Relaxed structures: PtPdSi

Superlattices of PtPdSi and PtNiSi were built with (001) interfaces. Each has n planes of Pd and then n of Ni, and n was varied. Each stands free: its atoms and lattice relaxed, so the two kinds of layer share one in-plane lattice. The two pure crystals are given unstrained, in the same structure.

PtPdSi (I-4m2), relaxed in LDA (VASP):
{"group": "I-4m2", "cell": {"a": 4.01, "c": 5.574}, "sites": [["Pd", "2c", 0, 0.5, 0.25], ["Pt", "2d", 0, 0.5, 0.75], ["Si", "2a", 0, 0, 0]]}

PtPdSi (I-4m2), relaxed in rSCAN (VASP):
{"group": "I-4m2", "cell": {"a": 4.051, "c": 5.628}, "sites": [["Pd", "2c", 0, 0.5, 0.25], ["Pt", "2d", 0, 0.5, 0.75], ["Si", "2a", 0, 0, 0]]}

PtPdSi (I-4m2), relaxed in WC (SIESTA):
{"group": "I-4m2", "cell": {"a": 4.055, "c": 5.618}, "sites": [["Pd", "2c", 0, 0.5, 0.25], ["Pt", "2d", 0, 0.5, 0.75], ["Si", "2a", 0, 0, 0]]}

Pt2NiPdSi2 (P-4m2), 1 + 1 superlattice, relaxed in LDA (VASP):
{"group": "P-4m2", "cell": {"a": 3.897, "c": 5.632}, "sites": [["Ni", "1d", 0, 0, 0.5], ["Pd", "1b", 0.5, 0.5, 0], ["Pt", "1a", 0, 0, 0], ["Pt", "1c", 0.5, 0.5, 0.5], ["Si", "2g", 0, 0.5, 0.2608]]}

Pt2NiPdSi2 (P-4m2), 1 + 1 superlattice, relaxed in rSCAN (VASP):
{"group": "P-4m2", "cell": {"a": 3.931, "c": 5.692}, "sites": [["Ni", "1d", 0, 0, 0.5], ["Pd", "1b", 0.5, 0.5, 0], ["Pt", "1a", 0, 0, 0], ["Pt", "1c", 0.5, 0.5, 0.5], ["Si", "2g", 0, 0.5, 0.2609]]}

Pt2NiPdSi2 (P-4m2), 1 + 1 superlattice, relaxed in WC (SIESTA):
{"group": "P-4m2", "cell": {"a": 3.926, "c": 5.71}, "sites": [["Ni", "1d", 0, 0, 0.5], ["Pd", "1b", 0.5, 0.5, 0], ["Pt", "1a", 0, 0, 0], ["Pt", "1c", 0.5, 0.5, 0.5], ["Si", "2g", 0, 0.5, 0.2613]]}

Pt2NiPdSi2 (P-4m2), 2 + 2 superlattice, relaxed in PBEsol (GPAW):
{"group": "P-4m2", "cell": {"a": 3.975, "c": 11.035}, "sites": [["Ni", "2g", 0, 0.5, 0.3769], ["Pd", "2g", 0, 0.5, 0.8734], ["Pt", "2g", 0, 0.5, 0.1314], ["Pt", "2g", 0, 0.5, 0.6191], ["Si", "1b", 0.5, 0.5, 0], ["Si", "1c", 0.5, 0.5, 0.5], ["Si", "2e", 0, 0, 0.2607]]}

Pt2NiPdSi2 (P-4m2), 2 + 2 superlattice, relaxed in LDA (VASP):
{"group": "P-4m2", "cell": {"a": 3.947, "c": 10.966}, "sites": [["Ni", "2g", 0, 0.5, 0.3769], ["Pd", "2g", 0, 0.5, 0.8733], ["Pt", "2g", 0, 0.5, 0.1314], ["Pt", "2g", 0, 0.5, 0.619], ["Si", "1b", 0.5, 0.5, 0], ["Si", "1c", 0.5, 0.5, 0.5], ["Si", "2e", 0, 0, 0.261]]}

Pt2NiPdSi2 (P-4m2), 2 + 2 superlattice, relaxed in WC (SIESTA):
{"group": "P-4m2", "cell": {"a": 3.985, "c": 11.055}, "sites": [["Ni", "2g", 0, 0.5, 0.3769], ["Pd", "2g", 0, 0.5, 0.8735], ["Pt", "2g", 0, 0.5, 0.1321], ["Pt", "2g", 0, 0.5, 0.6186], ["Si", "1b", 0.5, 0.5, 0], ["Si", "1c", 0.5, 0.5, 0.5], ["Si", "2e", 0, 0, 0.2614]]}

PtNiSi (F-43m), relaxed in PBEsol (GPAW):
{"group": "F-43m", "cell": {"a": 5.492}, "sites": [["Ni", "4d", 0.25, 0.25, 0.75], ["Pt", "4c", 0.25, 0.25, 0.25], ["Si", "4a", 0, 0, 0]]}

PtNiSi (F-43m), relaxed in LDA (VASP):
{"group": "F-43m", "cell": {"a": 5.453}, "sites": [["Ni", "4d", 0.25, 0.25, 0.75], ["Pt", "4c", 0.25, 0.25, 0.25], ["Si", "4a", 0, 0, 0]]}

PtNiSi (F-43m), relaxed in rSCAN (VASP):
{"group": "F-43m", "cell": {"a": 5.501}, "sites": [["Ni", "4d", 0.25, 0.25, 0.75], ["Pt", "4c", 0.25, 0.25, 0.25], ["Si", "4a", 0, 0, 0]]}

PtNiSi (F-43m), relaxed in WC (SIESTA):
{"group": "F-43m", "cell": {"a": 5.498}, "sites": [["Ni", "4d", 0.25, 0.25, 0.75], ["Pt", "4c", 0.25, 0.25, 0.25], ["Si", "4a", 0, 0, 0]]}
